Relaxed structures: Ga3B4As7

One point defect at a time was put into Ga3B4As7: Ga-on-B antisite (site 3 of 4); Ga vacancy (site 1 of 3); As vacancy (site 5 of 7). The perfect cell has 42 atoms. Its lattice was held, and the atoms relaxed.

Ga3B4As7 (Cm), relaxed in PBEsol (VASP):
{"group": "Cm", "cell": {"a": 6.296, "b": 3.635, "c": 21.267, "beta": 95.66}, "sites": [["As", "2a", 0.0777, 0.5, 0.7328], ["As", "2a", 0.136, 0, 0.4081], ["As", "2a", 0.2174, 0.5, 0.1518], ["As", "2a", 0.287, 0, 0.861], ["As", "2a", 0.3564, 0.5, 0.5695], ["As", "2a", 0.4268, 0, 0.28], ["As", "2a", 0.4961, 0.5, 0.989], ["B", "2a", 0.1036, 0, 0.3105], ["B", "2a", 0.2545, 0, 0.7631], ["B", "2a", 0.3942, 0, 0.1822], ["B", "2a", 0.4638, 0.5, 0.8914], ["Ga", "2a", 0.0391, 0.5, 0.6177], ["Ga", "2a", 0.1788, 0.5, 0.0369], ["Ga", "2a", 0.3187, 0.5, 0.456]]}

A neutral Ga-on-B antisite (site 3 of 4) in Ga3B4As7 (Cm), 42-atom cell, relaxed in PBEsol (VASP):
42
Lattice="-5.4521 -3.1478 0 5.4521 -3.1478 0 1.8174 1.0493 21.1634" pbc="T T T"
Ga -3.644 -2.104 0.743
Ga 0 -2.084 0.743
Ga 3.647 -2.106 0.743
As -3.648 -2.106 3.156
As -0.001 -2.083 3.156
As 3.647 -2.107 3.156
B -0.001 -4.162 3.792
B -1.848 -1.067 3.793
B 1.847 -1.067 3.792
As -0.001 -4.003 5.854
As -1.986 -1.146 5.854
As 1.985 -1.147 5.854
B -1.818 -3.148 6.515
B 1.817 -3.148 6.515
Ga 0 0 6.644
As -1.818 -3.149 8.594
As 1.816 -3.148 8.594
As -0.001 -0.001 8.998
Ga -0.001 -2.193 9.714
Ga -3.555 -2.052 9.713
Ga 3.553 -2.052 9.714
As -3.607 -2.082 12.107
As 0.002 -2.128 12.108
As 3.61 -2.082 12.108
Ga 0.002 -4.216 13.112
Ga -1.799 -1.039 13.112
Ga 1.802 -1.038 13.112
As 0 -4.207 15.53
As -1.81 -1.045 15.53
As 1.809 -1.044 15.53
B -1.816 -3.149 16.154
B 1.817 -3.146 16.154
B -0.002 -0.001 16.171
As -1.816 -3.148 18.216
As 1.817 -3.146 18.216
As -0.001 -0.001 18.226
B -3.634 -2.098 18.84
B 0 -2.099 18.858
B 3.635 -2.098 18.858
As -3.632 -2.097 20.888
As 0.001 -2.1 20.917
As 3.634 -2.097 20.917

A neutral Ga vacancy (site 1 of 3) in Ga3B4As7 (Cm), 42-atom cell, relaxed in PBEsol (VASP):
41
Lattice="-5.4521 -3.1478 0 5.4521 -3.1478 0 1.8174 1.0493 21.1634" pbc="T T T"
Ga -3.634 -2.098 0.776
Ga 0 -2.098 0.776
Ga 3.634 -2.099 0.782
As -3.636 -2.099 3.223
As -0.001 -2.1 3.223
As 3.634 -2.099 3.226
B -0.001 -4.198 3.874
B -1.818 -1.05 3.872
B 1.816 -1.05 3.872
As -1.819 -1.05 5.95
As 1.816 -1.05 5.95
As -0.001 -4.198 5.955
B -1.826 -3.144 6.607
B 1.824 -3.144 6.606
B -0.002 -0.009 6.607
As -1.806 -3.157 8.675
As 1.803 -3.156 8.674
As 5.45 -3.133 8.675
Ga -3.626 -2.105 9.789
Ga -0.001 -2.087 9.789
Ga 3.621 -2.106 9.791
As 1.465 -5.038 12.177
As 0.004 -2.508 12.177
As 3.996 -1.89 12.177
Ga -1.813 -1.047 12.98
Ga 1.821 -1.047 12.98
As 0 -4.197 15.359
As -1.817 -1.049 15.462
As 1.818 -1.049 15.462
B -1.791 -3.162 16.074
B 1.792 -3.163 16.074
B 5.453 -3.118 16.074
As -1.811 -3.151 18.155
As 1.812 -3.151 18.155
As 5.453 -3.141 18.155
B 1.816 -5.245 18.809
B 0 -2.101 18.809
B 3.637 -2.097 18.808
As 1.816 -5.245 20.884
As 0.001 -2.1 20.884
As 3.636 -2.098 20.883

A neutral As vacancy (site 5 of 7) in Ga3B4As7 (Cm), 42-atom cell, spin-polarized, relaxed in PBEsol (VASP):
41
Lattice="-5.4521 -3.1478 0 5.4521 -3.1478 0 1.8174 1.0493 21.1634" pbc="T T T"
Ga -3.637 -2.1 0.824
Ga 0 -2.097 0.825
Ga 3.636 -2.099 0.825
As -3.638 -2.101 3.266
As 0 -2.095 3.266
As 3.637 -2.1 3.266
B -0.001 -4.2 3.907
B -1.816 -1.048 3.906
B 1.815 -1.048 3.907
As 0 -4.211 5.997
As -1.806 -1.043 5.997
As 1.805 -1.043 5.997
B -0.001 0 6.498
B -1.818 -3.148 6.641
B 1.817 -3.148 6.641
As -1.817 -3.147 8.71
As 1.818 -3.148 8.71
Ga -4.069 -2.349 9.491
Ga 4.07 -2.347 9.49
Ga 0.002 -1.597 9.49
As -3.621 -2.091 11.949
As 0.001 -2.113 11.949
As 3.623 -2.09 11.949
Ga 0.001 -4.232 13.038
Ga -1.786 -1.031 13.038
Ga 1.788 -1.031 13.038
As 0 -4.192 15.495
As -1.822 -1.052 15.494
As 1.822 -1.052 15.495
B -1.817 -3.148 16.146
B 1.817 -3.148 16.146
B 0 0 16.141
As -1.817 -3.148 18.224
As 1.817 -3.148 18.224
As -0.001 0 18.221
B -3.634 -2.098 18.873
B 0 -2.099 18.875
B 3.634 -2.098 18.875
As -3.636 -2.099 20.945
As -0.001 -2.098 20.95
As 3.635 -2.099 20.95
